Relaxed structures: Bi2Sb2SeTe5

Films of Bi2Sb2SeTe5 with (010) faces were cut to different thicknesses. Each has the bulk's composition, and bare surfaces. Indices refer to the conventional cell of the ordered crystal (Cm). The in-plane lattice was held at the bulk's, and all atoms relaxed.

Bi2Sb2SeTe5 (Cm), relaxed in PBEsol (VASP):
{"group": "Cm", "cell": {"a": 20.026, "b": 4.286, "c": 7.433, "beta": 97.34}, "sites": [["Bi", "2a", 0.102, 0, 0.7022], ["Bi", "2a", 0.3974, 0.5, 0.2921], ["Sb", "2a", 0.0976, 0.5, 0.1996], ["Sb", "2a", 0.3982, 0, 0.8067], ["Se", "2a", 0.3228, 0, 0.0942], ["Te", "2a", 0.1861, 0, 0.3847], ["Te", "2a", 0.1878, 0.5, 0.9106], ["Te", "2a", 0.3121, 0.5, 0.6123], ["Te", "2a", 0.4967, 0, 0.4994], ["Te", "2a", 0.4993, 0.5, 0.9983]]}

The (010) surface of Bi2Sb2SeTe5 (Cm), 4.3 Å film, relaxed in PBEsol (VASP):
20
Lattice="7.4323 -0.0024 0 -2.5552 19.8626 0 0 0 15.1451" pbc="T T F"
Te 5.934 3.329 5.09
Sb 0.812 1.634 5.402
Te 1.23 19.761 5.75
Sb 4.141 17.855 6.009
Se -1.1 16.374 6.254
Te 2.023 3.669 6.863
Te 4.045 6.395 7.248
Bi 4.549 2.237 7.298
Bi 1.57 8.032 7.317
Te -1.257 10.085 7.477
Te 0.021 0.154 7.668
Bi 3.272 12.169 7.847
Bi 0.292 17.964 7.828
Te 2.768 16.326 7.897
Te 0.745 13.6 8.282
Se 0.178 6.443 8.891
Sb 5.419 7.923 9.136
Te 2.507 9.829 9.395
Sb -0.466 11.565 9.743
Te 4.656 13.26 10.055

The (010) surface of Bi2Sb2SeTe5 (Cm), 6.4 Å film, relaxed in PBEsol (VASP):
30
Lattice="7.4323 -0.0024 0 -2.5552 19.8626 0 0 0 17.2902" pbc="T T F"
Te 0.287 3.726 5.781
Bi 0.774 6.556 6.185
Te 3.632 6.436 6.331
Te 5.671 0.773 6.527
Sb 3.015 2.369 6.463
Te 6.155 9.729 6.503
Te 1.041 13.332 6.548
Bi 3.409 11.554 6.648
Se 3.781 16.546 6.697
Sb 1.833 18.148 7.201
Te 1.824 0.935 8.645
Bi 6.637 2.795 8.645
Te 3.666 4.211 8.645
Se -0.403 6.137 8.645
Sb 4.946 8.122 8.645
Te 2.255 9.653 8.645
Sb -0.237 11.539 8.645
Te 4.756 13.28 8.645
Te 0.177 15.552 8.645
Bi -2.114 17.547 8.645
Sb 1.833 18.148 10.089
Bi 3.409 11.554 10.642
Se 3.781 16.546 10.593
Te 1.041 13.332 10.742
Te 5.671 0.773 10.763
Sb 3.015 2.369 10.827
Te 6.155 9.729 10.787
Te 3.632 6.436 10.959
Bi 0.774 6.556 11.105
Te 0.287 3.726 11.509

The (010) surface of Bi2Sb2SeTe5 (Cm), 8.6 Å film, relaxed in PBEsol (VASP):
40
Lattice="7.4323 -0.0024 0 -2.5552 19.8626 0 0 0 19.4353" pbc="T T F"
Te 3.82 6.234 6.342
Te -1.249 9.939 6.292
Te 1.062 13.579 6.357
Te 6.041 3.528 6.494
Bi 1.353 7.899 6.496
Bi 3.542 11.986 6.485
Se -1.259 16.463 6.73
Te 1.155 19.797 6.693
Sb 0.944 1.904 6.865
Sb 3.939 17.834 6.923
Sb 5.143 7.921 8.166
Sb -0.156 11.885 8.223
Se 0.005 6.438 8.3
Te 2.511 9.908 8.344
Te 4.922 13.615 8.435
Bi 4.716 2.016 8.568
Bi 0.08 17.856 8.627
Te 2.181 3.654 8.704
Te 2.621 16.164 8.799
Te 4.844 19.845 8.817
Te 3.899 6.233 10.637
Te 6.122 9.914 10.618
Te 0.903 13.586 10.732
Bi 1.358 7.924 10.808
Bi 3.438 11.947 10.867
Te 6.199 3.683 11
Se -1.273 16.37 11.136
Te 1.234 19.839 11.092
Sb 1.122 1.953 11.212
Sb 3.866 17.853 11.269
Sb 5.216 7.903 12.512
Sb -0.334 11.835 12.57
Se 0.019 6.532 12.705
Te 2.433 9.866 12.743
Te 4.763 13.459 12.942
Bi 0.075 17.831 12.939
Bi 4.819 2.054 12.95
Te 0.029 0.008 13.143
Te 2.34 3.648 13.079
Te 2.543 16.165 13.093
